Relaxed structures: SiO2

In SiO2, every O atom was replaced by S or Se. Each began in the structure of SiO2, and the atoms and the lattice relaxed within its symmetry.

SiO2 (I-42d), relaxed in PBEsol (Quantum ESPRESSO):
{"group": "I-42d", "cell": {"a": 4.978, "c": 7.339}, "sites": [["O", "8d", 0.0977, 0.25, 0.125], ["Si", "4a", 0, 0, 0]]}

SiO2 (I-42d), relaxed in rev-vdW-DF2 (VASP):
{"group": "I-42d", "cell": {"a": 4.891, "c": 7.345}, "sites": [["O", "8d", 0.1134, 0.25, 0.125], ["Si", "4a", 0, 0, 0]]}

SiS2 (I-42d), relaxed in PBEsol (Quantum ESPRESSO):
{"group": "I-42d", "cell": {"a": 5.499, "c": 8.606}, "sites": [["S", "8d", 0.2253, 0.25, 0.125], ["Si", "4a", 0, 0, 0]]}
